Relaxed structures: HfPtNiZn

One point defect at a time was put into HfPtNiZn: Pt-on-Hf antisite; Pt vacancy; Zn-on-Pt antisite. The perfect cell has 32 atoms. Its lattice was held, and the atoms relaxed.

HfPtNiZn (F-43m), relaxed in r2SCAN+SOC:
{"group": "F-43m", "cell": {"a": 6.217}, "sites": [["Hf", "4a", 0, 0, 0], ["Ni", "4d", 0.25, 0.25, 0.75], ["Pt", "4c", 0.25, 0.25, 0.25], ["Zn", "4b", 0, 0, 0.5]]}

A neutral Pt-on-Hf antisite in HfPtNiZn (F-43m), 32-atom cell, relaxed in r2SCAN:
{"group": "F-43m", "cell": {"a": 12.444}, "sites": [["Hf", "4b", 0, 0, 0.5], ["Hf", "24g", 0.0004, 0.25, 0.75], ["Ni", "16e", 0.1207, 0.1207, 0.1207], ["Ni", "16e", 0.1223, 0.1223, 0.6223], ["Pt", "4a", 0, 0, 0], ["Pt", "16e", 0.1245, 0.1245, 0.3755], ["Pt", "16e", 0.1247, 0.1247, 0.8753], ["Zn", "4c", 0.25, 0.25, 0.25], ["Zn", "4d", 0.25, 0.25, 0.75], ["Zn", "24f", 0, 0, 0.2483]]}

A neutral Pt-on-Hf antisite in HfPtNiZn (F-43m), 32-atom cell, relaxed in PBEsol:
{"group": "F-43m", "cell": {"a": 12.385}, "sites": [["Hf", "4b", 0, 0, 0.5], ["Hf", "24g", 0.0006, 0.25, 0.75], ["Ni", "16e", 0.1212, 0.1212, 0.1212], ["Ni", "16e", 0.1226, 0.1226, 0.6226], ["Pt", "4a", 0, 0, 0], ["Pt", "16e", 0.1242, 0.1242, 0.8758], ["Pt", "16e", 0.1246, 0.1246, 0.3754], ["Zn", "4c", 0.25, 0.25, 0.25], ["Zn", "4d", 0.25, 0.25, 0.75], ["Zn", "24f", 0, 0, 0.2486]]}

A neutral Pt-on-Hf antisite in HfPtNiZn (F-43m), 32-atom cell, relaxed in r2SCAN+SOC:
{"group": "F-43m", "cell": {"a": 12.433}, "sites": [["Hf", "4b", 0, 0, 0.5], ["Hf", "24g", 0.0005, 0.25, 0.75], ["Ni", "16e", 0.1209, 0.1209, 0.1209], ["Ni", "16e", 0.1224, 0.1224, 0.6224], ["Pt", "4a", 0, 0, 0], ["Pt", "16e", 0.1244, 0.1244, 0.8756], ["Pt", "16e", 0.1246, 0.1246, 0.3754], ["Zn", "4c", 0.25, 0.25, 0.25], ["Zn", "4d", 0.25, 0.25, 0.75], ["Zn", "24f", 0, 0, 0.2486]]}

A neutral Pt vacancy in HfPtNiZn (F-43m), 32-atom cell, relaxed in r2SCAN:
{"group": "F-43m", "cell": {"a": 12.444}, "sites": [["Hf", "16e", 0.1176, 0.1176, 0.1176], ["Hf", "16e", 0.1258, 0.1258, 0.6258], ["Ni", "4c", 0.25, 0.25, 0.25], ["Ni", "4d", 0.25, 0.25, 0.75], ["Ni", "24f", 0, 0, 0.2521], ["Pt", "4b", 0, 0, 0.5], ["Pt", "24g", 0.0033, 0.25, 0.25], ["Zn", "16e", 0.1237, 0.1237, 0.8763], ["Zn", "16e", 0.1258, 0.1258, 0.3742]]}

A neutral Pt vacancy in HfPtNiZn (F-43m), 32-atom cell, relaxed in PBEsol:
{"group": "F-43m", "cell": {"a": 12.385}, "sites": [["Hf", "16e", 0.1173, 0.1173, 0.1173], ["Hf", "16e", 0.1258, 0.1258, 0.6258], ["Ni", "4c", 0.25, 0.25, 0.25], ["Ni", "4d", 0.25, 0.25, 0.75], ["Ni", "24f", 0, 0, 0.2526], ["Pt", "4b", 0, 0, 0.5], ["Pt", "24g", 0.0034, 0.25, 0.25], ["Zn", "16e", 0.1238, 0.1238, 0.8762], ["Zn", "16e", 0.1259, 0.1259, 0.3741]]}

A neutral Pt vacancy in HfPtNiZn (F-43m), 32-atom cell, relaxed in r2SCAN+SOC:
{"group": "F-43m", "cell": {"a": 12.433}, "sites": [["Hf", "16e", 0.1177, 0.1177, 0.1177], ["Hf", "16e", 0.1257, 0.1257, 0.6257], ["Ni", "4c", 0.25, 0.25, 0.25], ["Ni", "4d", 0.25, 0.25, 0.75], ["Ni", "24f", 0, 0, 0.2521], ["Pt", "4b", 0, 0, 0.5], ["Pt", "24g", 0.0033, 0.25, 0.25], ["Zn", "16e", 0.1236, 0.1236, 0.8764], ["Zn", "16e", 0.1258, 0.1258, 0.3742]]}

A neutral Zn-on-Pt antisite in HfPtNiZn (F-43m), 32-atom cell, relaxed in r2SCAN:
{"group": "F-43m", "cell": {"a": 12.444}, "sites": [["Hf", "16e", 0.1251, 0.1251, 0.6251], ["Hf", "16e", 0.1261, 0.1261, 0.1261], ["Ni", "4c", 0.25, 0.25, 0.25], ["Ni", "4d", 0.25, 0.25, 0.75], ["Ni", "24f", 0, 0, 0.2494], ["Pt", "4b", 0, 0, 0.5], ["Pt", "24g", 0.001, 0.25, 0.75], ["Zn", "4a", 0, 0, 0], ["Zn", "16e", 0.1219, 0.1219, 0.8781], ["Zn", "16e", 0.1249, 0.1249, 0.3751]]}

A neutral Zn-on-Pt antisite in HfPtNiZn (F-43m), 32-atom cell, relaxed in PBEsol:
{"group": "F-43m", "cell": {"a": 12.385}, "sites": [["Hf", "16e", 0.1251, 0.1251, 0.6251], ["Hf", "16e", 0.126, 0.126, 0.126], ["Ni", "4c", 0.25, 0.25, 0.25], ["Ni", "4d", 0.25, 0.25, 0.75], ["Ni", "24f", 0, 0, 0.2498], ["Pt", "4b", 0, 0, 0.5], ["Pt", "24g", 0.0009, 0.25, 0.75], ["Zn", "4a", 0, 0, 0], ["Zn", "16e", 0.122, 0.122, 0.878], ["Zn", "16e", 0.1249, 0.1249, 0.3751]]}

A neutral Zn-on-Pt antisite in HfPtNiZn (F-43m), 32-atom cell, relaxed in r2SCAN+SOC:
{"group": "F-43m", "cell": {"a": 12.433}, "sites": [["Hf", "16e", 0.1251, 0.1251, 0.6251], ["Hf", "16e", 0.1261, 0.1261, 0.1261], ["Ni", "4c", 0.25, 0.25, 0.25], ["Ni", "4d", 0.25, 0.25, 0.75], ["Ni", "24f", 0, 0, 0.2494], ["Pt", "4b", 0, 0, 0.5], ["Pt", "24g", 0.0009, 0.25, 0.75], ["Zn", "4a", 0, 0, 0], ["Zn", "16e", 0.122, 0.122, 0.878], ["Zn", "16e", 0.1248, 0.1248, 0.3752]]}
